Computed properties of NiSnIn (Imma)

NiSnIn was modelled from NiAuIn (Imma) by replacing Au by Sn.

Our DFT code relaxed the cell in r2SCAN, with our DFT code's soft PAW datasets, plane waves to 500 eV, Gaussian smearing of 0.1 eV. A copy was also relaxed with PBEsol (our DFT code).

Computing times, on virtual CPUs of a shared AMD EPYC server
Method | k-points | One run
r2SCAN (our DFT code) | 9×9×9 | 1.7 min on 1 CPU
PBEsol (our DFT code) | 9×9×9 | 57 s on 1 CPU
TM (VASP) | 9×9×9 | not given
r2SCAN+rVV10 (our DFT code) | 9×9×9 | 50 s on 1 CPU
HSE06 (our DFT code) | 7×7×7 | 52 s on 6 CPUs
HISS (our DFT code) | 7×7×7 | 60 s on 6 CPUs
PBEsol+DMFT (w2dynamics) | 8×8×8 | not given
One run is the wall time to compute the 6-atom cell from scratch, at fixed geometry with those k-points, plus any analysis of its bands, orbitals and charges, which differs between methods. DMFT's k-points and times are for primitive cells, which can have fewer atoms, and one run covers its bands and all the iterations of its loop.

A machine-learned potential finds that this structure, once disturbed, distorts and gains at least 49 meV per atom. The properties listed below are for a state with no moment on Ni. The plasma energy is the unscreened one, from the bands' slopes on the Fermi surface, which was sampled on a fine grid of its own, and not on the k-mesh. It is not the plasmon's energy, which is shifted by transitions between bands. Among metals that have been measured, Drude fits to optical data mostly come within 10% of such values for simple and noble metals. They are up to about 40% lower for transition metals and their compounds, and lower still for strongly correlated ones. The mean over directions is a root mean square. The product ρλ of resistivity and mean free path follows from the Fermi surface alone, which was sampled on a fine grid of its own, and not on the k-mesh. It assumes one mean free path λ for all electrons, and gives neither ρ nor λ by itself. The smaller it is, the less resistivity a thin film's or wire's surfaces add. As a guide to real films it is rough: among metals that have been measured, fits to resistivity against thickness match it for some, and are larger for most, at times tenfold. The mean over directions is a harmonic one.

Orthorhombic, Imma (No. 74), with a = 6.147 Å, b = 6.229 Å, c = 6.205 Å
Ni 4d (1/4, 1/4, 3/4)
In 4b (0, 0, 1/2)
Sn 4a (0, 0, 0)

At 0 K, PBEsol finds it unstable, with imaginary vibration at the zone centre (down to 41i cm⁻¹).

Property | Method and value
Formation energy (eV/atom) | r2SCAN gives −0.027, PBEsol gives −0.074
Volume per atom (Å³) | r2SCAN gives 19.80, PBEsol gives 19.55
Drude plasma energy (mean over directions), in eV | r2SCAN gives 6.10, PBEsol gives 6.05
Resistivity times mean free path, ρλ (mean over directions), in 10⁻¹⁶ Ω m² | r2SCAN gives 11.4, PBEsol gives 11.0

It has no band gap in r2SCAN. It has none in HSE06 or HISS either. Dynamical mean-field theory (PBEsol+DMFT in w2dynamics; U = 8.5 eV and J = 0.93 eV on Ni d) describes the paramagnet at 600 K. Such results depend on U and J. The paramagnet is a Fermi liquid. It has a mass enhancement of 1.1 and no large unscreened d moment.